Relaxed structures: Ti3Sn

In Ti3Sn, every Sn atom was replaced by In or Au. Each began in the structure of Ti3Sn, and the atoms and the lattice relaxed within its symmetry.

Ti3Sn (Pm-3n), relaxed in PBEsol (our DFT code):
{"group": "Pm-3n", "cell": {"a": 5.177}, "sites": [["Sn", "2a", 0, 0, 0], ["Ti", "6c", 0, 0.5, 0.25]]}

Ti3Sn (Pm-3n), relaxed in OFR2 (VASP):
{"group": "Pm-3n", "cell": {"a": 5.198}, "sites": [["Sn", "2a", 0, 0, 0], ["Ti", "6c", 0, 0.5, 0.25]]}

Ti3In (Pm-3n), relaxed in PBEsol (our DFT code):
{"group": "Pm-3n", "cell": {"a": 5.18}, "sites": [["In", "2a", 0, 0, 0], ["Ti", "6c", 0, 0.5, 0.25]]}
